Relaxed structures: CoCuSn2

Films of CoCuSn2 with (10-10) faces were cut to different thicknesses. Each has the bulk's composition, and bare surfaces. The in-plane lattice was held at the bulk's, and all atoms relaxed.

The (10-10) surface of CoCuSn2 (P-3m1), 3.4 Å film, relaxed in PBEsol:
4
Lattice="3.9794 0 0 0 5.037 0 0 0 15.2976" pbc="T T F"
Sn 0 1.171 6.695
Co 1.99 0 7.649
Cu 1.99 2.518 7.649
Sn 0 3.866 8.603
